Relaxed structures: MgSc2Hf

Films of MgSc2Hf were cut with (10-10) or (11-20) faces. Each has the bulk's composition, and bare surfaces. The in-plane lattice was held at the bulk's, and all atoms relaxed.

MgSc2Hf (R-3m), relaxed in r2SCAN+SOC:
{"group": "R-3m", "cell": {"a": 3.229, "c": 31.486}, "sites": [["Hf", "3b", 0, 0, 0.5], ["Mg", "3a", 0, 0, 0], ["Sc", "6c", 0, 0, 0.2471]]}

The (10-10) surface of MgSc2Hf (R-3m), 9.2 Å film, relaxed in r2SCAN:
40
Lattice="3.2293 0 0 0 31.4966 0 0 0 21.2582" pbc="T T F"
Sc 1.615 2.729 6.224
Mg 1.615 10.983 6.601
Hf 1.614 26.016 6.667
Sc 1.615 17.735 6.912
Hf 0 5.183 7.067
Sc 0 28.521 7.206
Sc 0 13.649 7.531
Mg 0.001 20.689 7.501
Sc 1.615 7.942 7.993
Mg 1.614 31.459 8.053
Sc 1.615 23.532 8.445
Sc 0 2.718 8.87
Hf 1.615 15.81 9.078
Hf 0 26.123 9.15
Mg 0.001 10.583 9.227
Sc 0 18.319 9.517
Hf 1.615 5.311 9.614
Sc 1.614 28.748 9.972
Sc 1.615 13.203 10.426
Mg 1.615 21.028 10.392
Sc 3.229 7.795 10.832
Mg 0 31.466 10.867
Sc 0 23.747 11.286
Hf 0 15.687 11.644
Sc 1.615 2.679 11.741
Mg 1.614 10.414 12.031
Hf 1.615 26.371 12.108
Hf 0 5.188 12.18
Sc 1.615 18.28 12.388
Sc 0 28.962 12.813
Mg 0 21.035 13.205
Sc 0 13.056 13.265
Sc 1.615 7.349 13.727
Mg 1.614 0.309 13.757
Sc 1.615 23.974 14.052
Hf 1.615 15.815 14.191
Sc 0 3.263 14.347
Hf 0 26.478 14.591
Mg 0 10.015 14.658
Sc 0 18.268 15.034

The (10-10) surface of MgSc2Hf (R-3m), 9.2 Å film, relaxed in PBEsol:
40
Lattice="3.1792 0 0 0 31.1792 0 0 0 21.2582" pbc="T T F"
Sc 1.589 2.733 6.267
Mg 1.589 10.849 6.586
Hf 1.589 25.705 6.755
Sc 1.591 17.534 6.939
Hf 0 5.163 7.129
Sc 3.179 28.193 7.239
Mg 0.001 20.487 7.543
Sc 0.001 13.491 7.583
Sc 1.589 7.839 8.021
Mg 1.589 31.142 8.006
Sc 1.59 23.286 8.52
Sc 3.179 2.698 8.879
Hf 1.59 15.627 9.076
Mg 3.178 10.484 9.23
Hf 0 25.866 9.216
Sc 0.001 18.104 9.537
Hf 1.589 5.253 9.64
Sc 1.589 28.465 9.951
Sc 1.589 13.066 10.446
Mg 1.591 20.795 10.432
Sc 0.001 7.72 10.812
Mg 3.178 31.17 10.826
Sc 0 23.5 11.308
Hf 0 15.533 11.618
Sc 1.588 2.682 11.721
Mg 1.591 10.302 12.028
Hf 1.59 26.099 12.042
Hf 3.178 5.159 12.182
Sc 1.59 18.088 12.379
Sc 3.179 28.679 12.738
Sc 0 12.947 13.237
Mg 0.001 20.823 13.252
Mg 1.589 0.299 13.716
Sc 1.589 7.295 13.675
Sc 1.59 23.773 14.019
Hf 1.59 15.623 14.129
Sc 3.177 3.252 14.32
Hf 0 26.261 14.503
Mg 0 9.937 14.672
Sc 0 18.053 14.991

The (11-20) surface of MgSc2Hf (R-3m), 11.1 Å film, relaxed in r2SCAN:
28
Lattice="10.6631 -0.0098 0 -0.9729 5.5081 0 0 0 22.5351" pbc="T T F"
Sc 2.581 1.556 6.449
Sc 7.109 3.942 6.449
Mg -0.486 2.754 6.597
Hf 5.332 -0.005 6.692
Mg 0 0 8
Sc 7.658 1.266 8.028
Sc 2.033 4.232 8.028
Hf 4.845 2.749 8.197
Sc 2.462 1.427 9.596
Sc 7.228 4.071 9.596
Hf 5.332 -0.005 9.651
Mg -0.486 2.754 9.694
Mg 0 0 11.268
Sc 7.671 1.336 11.268
Hf 4.845 2.749 11.268
Sc 2.019 4.163 11.268
Mg -0.486 2.754 12.841
Hf 5.332 -0.005 12.884
Sc 2.462 1.427 12.939
Sc 7.228 4.071 12.939
Hf 4.845 2.749 14.339
Mg 0 0 14.535
Sc 7.658 1.266 14.507
Sc 2.033 4.232 14.507
Hf 5.332 -0.005 15.844
Mg -0.486 2.754 15.938
Sc 2.581 1.556 16.086
Sc 7.109 3.942 16.086

The (11-20) surface of MgSc2Hf (R-3m), 11.1 Å film, relaxed in PBEsol:
28
Lattice="10.5539 0.0003 0 -0.9578 5.4226 0 0 0 22.5351" pbc="T T F"
Sc 2.575 1.513 6.516
Sc 7.021 3.909 6.516
Mg -0.479 2.711 6.584
Hf 5.277 0 6.77
Mg 0 0 8.014
Sc 7.578 1.27 8.086
Sc 2.019 4.152 8.086
Hf 4.798 2.711 8.227
Sc 2.45 1.401 9.624
Sc 7.147 4.022 9.624
Hf 5.277 0 9.692
Mg -0.479 2.711 9.697
Mg 0 0 11.268
Sc 7.585 1.326 11.268
Hf 4.798 2.711 11.268
Sc 2.011 4.097 11.268
Hf 5.277 0 12.843
Mg -0.479 2.711 12.838
Sc 2.45 1.401 12.911
Sc 7.147 4.022 12.911
Hf 4.798 2.711 14.308
Sc 7.578 1.27 14.449
Sc 2.019 4.152 14.449
Mg 0 0 14.521
Hf 5.277 0 15.765
Sc 2.575 1.513 16.02
Mg -0.479 2.711 15.951
Sc 7.021 3.909 16.02

The (11-20) surface of MgSc2Hf (R-3m), 11.1 Å film, relaxed in r2SCAN+SOC:
28
Lattice="10.6596 -0.0101 0 -0.9727 5.5071 0 0 0 22.5351" pbc="T T F"
Sc 2.588 1.553 6.442
Sc 7.099 3.944 6.442
Mg -0.486 2.754 6.593
Hf 5.33 -0.005 6.686
Mg 0 0 7.999
Sc 7.652 1.27 8.027
Sc 2.034 4.227 8.027
Hf 4.843 2.748 8.188
Hf 5.33 -0.005 9.65
Sc 2.469 1.423 9.597
Sc 7.218 4.074 9.597
Mg -0.486 2.754 9.693
Mg 0 0 11.268
Sc 7.663 1.338 11.268
Hf 4.843 2.748 11.268
Sc 2.024 4.159 11.268
Mg -0.486 2.754 12.842
Hf 5.33 -0.005 12.886
Sc 2.469 1.423 12.938
Sc 7.218 4.074 12.938
Hf 4.843 2.748 14.347
Mg 0 0 14.536
Sc 7.652 1.27 14.508
Sc 2.034 4.227 14.508
Hf 5.33 -0.005 15.849
Mg -0.486 2.754 15.942
Sc 2.588 1.553 16.093
Sc 7.099 3.944 16.093
